Relaxed structures: CoNiSi4

Biaxial strain was applied to CoNiSi4 in the (001) plane. Positive strain is tensile. Indices refer to the conventional cell of the ordered crystal (C2/m). On the cubic axes of the simpler crystal in which Co and Ni aren't told apart, (001) is of the type {311}. The atoms and the rest of the lattice relaxed, so that the only stress is the imposed one.

CoNiSi4 (C2/m), -1.5% biaxial strain in the (001) plane, relaxed in PBEsol (VASP):
{"group": "C2/m", "cell": {"a": 12.312, "b": 3.712, "c": 6.622, "beta": 99.08}, "sites": [["Co", "4i", 0.1245, 0.5, 0.8725], ["Ni", "4i", 0.1255, 0, 0.3751], ["Si", "4i", 0.0629, 0.5, 0.1817], ["Si", "4i", 0.0634, 0, 0.6895], ["Si", "4i", 0.1862, 0.5, 0.5661], ["Si", "4i", 0.1874, 0, 0.0587]]}

CoNiSi4 (C2/m), -0.75% biaxial strain in the (001) plane, relaxed in PBEsol (VASP):
{"group": "C2/m", "cell": {"a": 12.406, "b": 3.74, "c": 6.58, "beta": 99.52}, "sites": [["Co", "4i", 0.1244, 0.5, 0.8726], ["Ni", "4i", 0.1256, 0, 0.3752], ["Si", "4i", 0.0626, 0.5, 0.1823], ["Si", "4i", 0.063, 0, 0.6899], ["Si", "4i", 0.1865, 0.5, 0.5658], ["Si", "4i", 0.1877, 0, 0.0584]]}

CoNiSi4 (C2/m), +0.75% biaxial strain in the (001) plane, relaxed in PBEsol (VASP):
{"group": "C2/m", "cell": {"a": 12.593, "b": 3.797, "c": 6.501, "beta": 100.48}, "sites": [["Co", "4i", 0.1242, 0.5, 0.8727], ["Ni", "4i", 0.1258, 0, 0.3753], ["Si", "4i", 0.0621, 0.5, 0.1835], ["Si", "4i", 0.0622, 0, 0.6903], ["Si", "4i", 0.187, 0.5, 0.5651], ["Si", "4i", 0.1885, 0, 0.0577]]}

CoNiSi4 (C2/m), +1.5% biaxial strain in the (001) plane, relaxed in PBEsol (VASP):
{"group": "C2/m", "cell": {"a": 12.687, "b": 3.825, "c": 6.462, "beta": 100.92}, "sites": [["Co", "4i", 0.1241, 0.5, 0.8727], ["Ni", "4i", 0.1259, 0, 0.3753], ["Si", "4i", 0.0617, 0, 0.6906], ["Si", "4i", 0.0618, 0.5, 0.1841], ["Si", "4i", 0.1873, 0.5, 0.5647], ["Si", "4i", 0.189, 0, 0.0573]]}

CoNiSi4 (C2/m), +1.5% biaxial strain in the (001) plane, other dimensions held, relaxed in PBEsol (VASP):
{"group": "C2/m", "cell": {"a": 12.687, "b": 3.825, "c": 6.543, "beta": 100.17}, "sites": [["Co", "4i", 0.1243, 0.5, 0.8727], ["Ni", "4i", 0.1258, 0, 0.3753], ["Si", "4i", 0.0619, 0.5, 0.1836], ["Si", "4i", 0.0622, 0, 0.6908], ["Si", "4i", 0.1871, 0.5, 0.5649], ["Si", "4i", 0.1886, 0, 0.0573]]}
